B6As5Sb (Pm)

The starting structure is that of BAs (F-43m), with 1/6 of the As replaced by Sb in one ordered arrangement.

Method
The geometry is from HSE06 (VASP, 520 eV cutoff) under symmetry constraints. Values from r2SCAN (VASP) and the machine-learned potential PET-OMat-S follow a separate relaxation.

Computing times, on virtual CPUs of a shared AMD EPYC server
Method | k-points | One run
HSE06 (VASP) | 3×5×2 | not given
r2SCAN (VASP) | 5×8×3 | not given
GLLB-SC (GPAW) | 5×8×3 | 3 min on 2 CPUs
TASK (GPAW) | 5×8×3 | 11 min on 2 CPUs
sX-LDA (VASP) | 3×5×2 | not given
PET-OMat-S | n/a | under 1 s on 1 CPU
One run is the wall time to compute the 12-atom cell from scratch, at fixed geometry with those k-points, plus any analysis of its bands, orbitals and charges, which differs between methods. Semilocal runs correct the energies, forces and stresses of HSE06 (VASP) and sX-LDA (VASP) for a coarse k-mesh, and a single run's time leaves them out.

Spin-orbit coupling is left out of the properties listed below, though the crystal holds Sb. The hardness isn't simulated, but is estimated as 0.151 times the shear modulus, by Teter's empirical rule. In tests on known covalent crystals, that was typically within 20% of the measured hardness, and at times 50% off. It leaves out the hardening of real samples by alloying, dopants and other defects. The HSE06 k-mesh is coarse, which can put its gap about 0.05 eV off.

Structure
The crystal is monoclinic (Pm). Its primitive cell in extended XYZ format, in Å:
12
Lattice="0 -0.0032 5.9451 3.4276 0 0 0 8.4007 -0.0003" pbc="T T T"
B 0 2.007 0.098
B 0 4.891 1.977
B 0 7.735 3.95
B 1.714 2.064 2.882
B 1.714 5.025 4.953
B 1.714 7.668 1.006
As 0 8.354 0.021
As 0 2.782 1.975
As 0 5.659 3.948
As 1.714 0.003 2.952
As 1.714 5.606 1.002
Sb 1.714 2.794 4.959

Stability
At 0 K, PBEsol in the program VASP finds no imaginary vibration at the zone centre.

Properties
Property | HSE06 | r2SCAN | PET-OMat-S
Band gap (eV) | 1.53 | 1.07 | n/a
Formation energy (eV/atom) | −0.017 | 0.003 | 0.095
Volume per atom (Å³) | 14.27 | 14.43 | 14.70
Bulk modulus (GPa) | n/a | n/a | 119
Vickers hardness estimate (GPa) | n/a | n/a | 16.2

In HSE06 the gap is indirect; the valence edge is mainly B p, Sb p and As p. The tight-binding model GFN1-xTB disagrees on the bulk modulus, giving 151 GPa.